Relaxed structures: Ni2In2Bi

Films of Ni2In2Bi with (11-20) faces were cut to different thicknesses. Each has the bulk's composition, and bare surfaces. The in-plane lattice was held at the bulk's, and all atoms relaxed.

Ni2In2Bi (P3m1), relaxed in PBEsol:
{"group": "P3m1", "cell": {"a": 4.395, "c": 11.277}, "sites": [["Bi", "1a", 0, 0, 0.0133], ["Bi", "1b", "1/3", "2/3", 0.8137], ["In", "1a", 0, 0, 0.4957], ["In", "1b", "1/3", "2/3", 0.3332], ["In", "1c", "2/3", "1/3", 0.1901], ["In", "1c", "2/3", "1/3", 0.6564], ["Ni", "1b", "1/3", "2/3", 0.1031], ["Ni", "1b", "1/3", "2/3", 0.5639], ["Ni", "1c", "2/3", "1/3", 0.4261], ["Ni", "1c", "2/3", "1/3", 0.9045]]}

Ni2In2Bi (P3m1), relaxed in r2SCAN:
{"group": "P3m1", "cell": {"a": 4.348, "c": 11.909}, "sites": [["Bi", "1a", 0, 0, 0.0192], ["Bi", "1b", "1/3", "2/3", 0.8063], ["In", "1a", 0, 0, 0.4944], ["In", "1b", "1/3", "2/3", 0.3398], ["In", "1c", "2/3", "1/3", 0.1998], ["In", "1c", "2/3", "1/3", 0.6502], ["Ni", "1b", "1/3", "2/3", 0.1196], ["Ni", "1b", "1/3", "2/3", 0.5637], ["Ni", "1c", "2/3", "1/3", 0.4296], ["Ni", "1c", "2/3", "1/3", 0.8775]]}

The (11-20) surface of Ni2In2Bi (P3m1), 4.4 Å film, relaxed in PBEsol:
20
Lattice="11.2772 0 0 0 7.6121 0 0 0 15.1974" pbc="T T F"
Bi 10.282 3.382 5.823
In 6.764 4.152 5.94
Bi 1.605 1.048 6.114
In 7.755 1.288 6.383
In 9.246 6.352 6.431
Ni 10.365 0.976 7.011
Ni 6.48 6.577 6.971
Ni 5.271 0.983 7.283
In 3.566 6.641 7.417
Ni 0.692 6.663 7.446
In 3.566 2.835 7.78
Ni 0.692 2.857 7.751
Ni 5.271 4.789 7.914
Ni 6.48 2.771 8.226
Ni 10.365 4.782 8.187
In 9.246 2.546 8.766
In 7.755 5.094 8.815
Bi 1.605 4.854 9.083
In 6.764 0.346 9.257
Bi 10.282 7.188 9.375

The (11-20) surface of Ni2In2Bi (P3m1), 4.4 Å film, relaxed in r2SCAN:
20
Lattice="11.9094 0 0 0 7.5306 0 0 0 15.1974" pbc="T T F"
Bi 10.904 3.407 5.822
In 7.138 4.119 5.882
Bi 1.644 1.009 6.187
In 8.206 1.261 6.408
In 9.75 6.284 6.455
Ni 10.909 0.995 6.958
Ni 6.9 6.499 7.023
Ni 5.615 0.94 7.348
Ni 0.623 6.582 7.465
In 3.813 6.558 7.47
Ni 0.623 2.817 7.733
In 3.813 2.793 7.728
Ni 5.615 4.705 7.85
Ni 6.9 2.734 8.174
Ni 10.909 4.76 8.239
In 9.75 2.518 8.742
In 8.206 5.027 8.789
Bi 1.644 4.774 9.01
In 7.138 0.353 9.315
Bi 10.904 7.172 9.375

The (11-20) surface of Ni2In2Bi (P3m1), 6.6 Å film, relaxed in PBEsol:
30
Lattice="11.2772 0 0 0 7.6121 0 0 0 17.3947" pbc="T T F"
Bi 2.045 1.232 6.245
Bi 11.129 3.901 6.283
In 5.627 3.782 6.431
In 3.837 6.409 6.388
In 7.551 1.233 6.485
In 9.192 6.357 6.506
Ni 4.952 1.245 6.676
Ni 6.426 6.299 6.653
Ni 10.162 1.401 6.779
Ni 1.115 6.322 6.829
Bi 11.205 0.043 8.697
In 3.636 2.266 8.697
Ni 0.699 2.646 8.697
Ni 6.351 2.603 8.697
In 9.121 2.732 8.697
Bi 2.18 4.897 8.697
Ni 4.93 4.979 8.697
Ni 10.586 4.985 8.697
In 7.581 5.102 8.697
In 5.712 7.562 8.697
Ni 10.162 1.401 10.616
Ni 1.115 6.322 10.566
Ni 4.952 1.245 10.719
Ni 6.426 6.299 10.741
In 7.551 1.233 10.91
In 9.192 6.357 10.889
In 5.627 3.782 10.964
In 3.837 6.409 11.007
Bi 2.045 1.232 11.15
Bi 11.129 3.901 11.112

The (11-20) surface of Ni2In2Bi (P3m1), 8.8 Å film, relaxed in PBEsol:
40
Lattice="11.2772 0 0 0 7.6121 0 0 0 19.5921" pbc="T T F"
In 4.516 6.683 5.574
Bi 10.733 3.694 6.15
Bi 2.026 1.064 6.282
In 5.624 3.85 6.416
Ni 4.859 1.388 6.729
In 7.513 1.241 6.772
Ni 6.646 6.254 6.799
In 9.181 6.51 6.75
Ni 10.417 1.203 6.994
Ni 0.42 6.571 7.082
Bi 2.487 5.093 7.391
Ni 0.984 2.854 8.081
Ni 10.217 4.879 8.461
Ni 6.166 2.444 8.729
In 5.394 7.44 8.671
In 7.482 4.848 8.79
Ni 4.814 4.913 8.773
In 3.471 2.383 8.851
In 9.292 2.473 8.948
Bi 0.531 0.334 9.195
Bi 0.531 4.14 10.397
In 9.292 6.279 10.644
In 3.471 6.19 10.741
In 7.482 1.042 10.802
Ni 4.814 1.107 10.82
In 5.394 3.634 10.921
Ni 6.166 6.25 10.863
Ni 10.217 1.073 11.132
Ni 0.984 6.66 11.511
Bi 2.487 1.287 12.201
Ni 0.42 2.764 12.51
Ni 10.417 5.009 12.598
Ni 6.646 2.448 12.793
In 9.181 2.704 12.842
In 7.513 5.047 12.82
Ni 4.859 5.194 12.863
In 5.624 0.044 13.176
Bi 2.026 4.87 13.31
Bi 10.733 7.5 13.442
In 4.516 2.877 14.018
